Relaxed structures: InGa2N3

The amount of Si in InGa2N3 was varied, by putting it in place of one Ga atom (site 2 of 2) in cells of 24 and 12 atoms. In each cell the atoms and the lattice relaxed.

InGa2N3 (Cmc21), relaxed in PBE (VASP):
{"group": "Cmc2_1", "cell": {"a": 3.327, "b": 17.522, "c": 5.386}, "sites": [["Ga", "4a", 0, 0.1051, 0.9976], ["Ga", "4a", 0, 0.4489, 0.9968], ["In", "4a", 0, 0.218, 0.4971], ["N", "4a", 0, 0.1003, 0.3675], ["N", "4a", 0, 0.2117, 0.8966], ["N", "4a", 0, 0.4451, 0.3694]]}

InGa2N3 (Cmc21), relaxed in TPSS (VASP):
{"group": "Cmc2_1", "cell": {"a": 3.311, "b": 17.504, "c": 5.345}, "sites": [["Ga", "4a", 0, 0.1045, 0.997], ["Ga", "4a", 0, 0.4492, 0.9968], ["In", "4a", 0, 0.2174, 0.4956], ["N", "4a", 0, 0.0994, 0.3674], ["N", "4a", 0, 0.211, 0.899], ["N", "4a", 0, 0.4452, 0.3692]]}

Si substituting for Ga (site 2 of 2) in InGa2N3 (Cmc21), 12.5% Si, relaxed in PBE (VASP):
24
Lattice="-3.3059 -0.0125 5.3774 -3.3055 0.0145 -5.3771 -1.6501 -8.7655 0.0221" pbc="T T T"
N -4.958 -7.052 -4.658
Ga -4.957 -6.928 -2.676
In -3.301 -3.811 -2.627
Ga -4.986 -0.896 -2.64
N -4.968 -5.057 -2.142
N -6.611 -7.81 -1.985
N -3.301 -7.809 -1.987
N -3.305 -1.725 -1.801
Ga -6.586 -7.866 0.017
Ga -3.324 -7.867 0.015
In -4.949 -4.912 0.013
In -1.661 -4.945 0.038
Ga -6.614 -1.881 0.01
Si -3.304 -1.834 0.021
N -3.303 -3.52 0.503
N -6.614 -3.703 0.607
N -4.951 -6.987 0.721
N -4.824 -1.028 0.666
N -1.785 -1.028 0.666
Ga -4.955 -6.921 2.707
In -3.307 -3.825 2.679
Ga -4.93 -0.909 2.735
N -4.947 -5.062 3.263
N -3.306 -1.778 3.433

Si substituting for Ga (site 2 of 2) in InGa2N3 (Cmc21), 12.5% Si, relaxed in TPSS (VASP):
24
Lattice="-3.2872 -0.0128 5.3309 -3.2866 0.0151 -5.3305 -1.6404 -8.7611 0.0226" pbc="T T T"
N -4.928 -7.07 -4.614
Ga -4.928 -6.932 -2.646
In -3.281 -3.795 -2.589
Ga -4.956 -0.891 -2.625
N -4.939 -5.067 -2.135
N -6.573 -7.809 -1.968
N -3.281 -7.808 -1.969
N -3.286 -1.702 -1.79
Ga -6.548 -7.868 0.016
Ga -3.305 -7.868 0.015
In -4.917 -4.92 0.025
Ga -6.577 -1.872 0.011
Si -3.286 -1.823 0.019
In -1.657 -4.956 0.059
N -3.284 -3.502 0.485
N -6.577 -3.69 0.596
N -4.924 -6.999 0.717
N -4.798 -1.025 0.658
N -1.774 -1.024 0.659
Ga -4.926 -6.924 2.689
In -3.29 -3.815 2.665
Ga -4.904 -0.903 2.703
N -4.919 -5.073 3.233
N -3.287 -1.763 3.4

Si substituting for Ga (site 2 of 2) in InGa2N3 (Cmc21), 25% Si, relaxed in PBE (VASP):
12
Lattice="3.2715 0 0 0 -0.0231 5.3524 1.6358 -8.8394 0.0379" pbc="T T T"
In 1.636 -4.964 0.037
Si 3.272 -1.875 0.018
N 3.272 -3.521 0.53
N 1.636 -1.098 0.634
N 1.636 -7.141 0.731
Ga 1.636 -6.998 2.695
In 3.272 -3.857 2.694
Ga 1.636 -0.926 2.756
N 1.636 -5.123 3.22
N 3.272 -7.911 3.382
N 3.272 -1.768 3.581
Ga 3.272 -7.962 5.376

Si substituting for Ga (site 2 of 2) in InGa2N3 (Cmc21), 25% Si, relaxed in TPSS (VASP):
12
Lattice="3.2472 0 0 0 -0.028 5.3017 1.6236 -8.8477 0.0457" pbc="T T T"
Si 3.247 -1.87 0.01
In 1.624 -4.985 0.065
N 3.247 -3.506 0.513
N 1.624 -1.1 0.622
N 1.624 -7.176 0.743
Ga 1.624 -7.011 2.691
In 3.247 -3.852 2.678
Ga 1.624 -0.92 2.711
N 1.624 -5.141 3.19
N 3.247 -7.925 3.362
N 3.247 -1.752 3.535
Ga 3.247 -7.982 5.337
